Relaxed structures: MoWSSe3

A uniaxial stress strained MoWSSe3 along [0001]. Positive strain is tensile. The atoms and the rest of the lattice relaxed, so that the only stress is the imposed one.

MoWSSe3 (P3m1), -3% uniaxial strain along [0001], relaxed in rev-vdW-DF2 (VASP):
{"group": "P3m1", "cell": {"a": 3.275, "c": 12.487}, "sites": [["Mo", "1c", "2/3", "1/3", 0.7424], ["S", "1b", "1/3", "2/3", 0.621], ["Se", "1b", "1/3", "2/3", 0.8781], ["Se", "1c", "2/3", "1/3", 0.1173], ["Se", "1c", "2/3", "1/3", 0.3884], ["W", "1b", "1/3", "2/3", 0.2528]]}

MoWSSe3 (P3m1), -1.5% uniaxial strain along [0001], relaxed in rev-vdW-DF2 (VASP):
{"group": "P3m1", "cell": {"a": 3.271, "c": 12.68}, "sites": [["Mo", "1c", "2/3", "1/3", 0.7426], ["S", "1b", "1/3", "2/3", 0.6228], ["Se", "1b", "1/3", "2/3", 0.8766], ["Se", "1c", "2/3", "1/3", 0.1189], ["Se", "1c", "2/3", "1/3", 0.3865], ["W", "1b", "1/3", "2/3", 0.2526]]}

MoWSSe3 (P3m1), +1.5% uniaxial strain along [0001], relaxed in rev-vdW-DF2 (VASP):
{"group": "P3m1", "cell": {"a": 3.266, "c": 13.067}, "sites": [["Mo", "1c", "2/3", "1/3", 0.7426], ["S", "1b", "1/3", "2/3", 0.6259], ["Se", "1b", "1/3", "2/3", 0.873], ["Se", "1c", "2/3", "1/3", 0.1226], ["Se", "1c", "2/3", "1/3", 0.3832], ["W", "1b", "1/3", "2/3", 0.2528]]}

MoWSSe3 (P3m1), +3% uniaxial strain along [0001], relaxed in rev-vdW-DF2 (VASP):
{"group": "P3m1", "cell": {"a": 3.265, "c": 13.26}, "sites": [["Mo", "1c", "2/3", "1/3", 0.7426], ["S", "1b", "1/3", "2/3", 0.6275], ["Se", "1b", "1/3", "2/3", 0.8712], ["Se", "1c", "2/3", "1/3", 0.1244], ["Se", "1c", "2/3", "1/3", 0.3815], ["W", "1b", "1/3", "2/3", 0.2529]]}

MoWSSe3 (P3m1), +3% uniaxial strain along [0001], other dimensions held, relaxed in rev-vdW-DF2 (VASP):
{"group": "P3m1", "cell": {"a": 3.268, "c": 13.26}, "sites": [["Mo", "1c", "2/3", "1/3", 0.7425], ["S", "1b", "1/3", "2/3", 0.6275], ["Se", "1b", "1/3", "2/3", 0.8711], ["Se", "1c", "2/3", "1/3", 0.1245], ["Se", "1c", "2/3", "1/3", 0.3814], ["W", "1b", "1/3", "2/3", 0.2529]]}
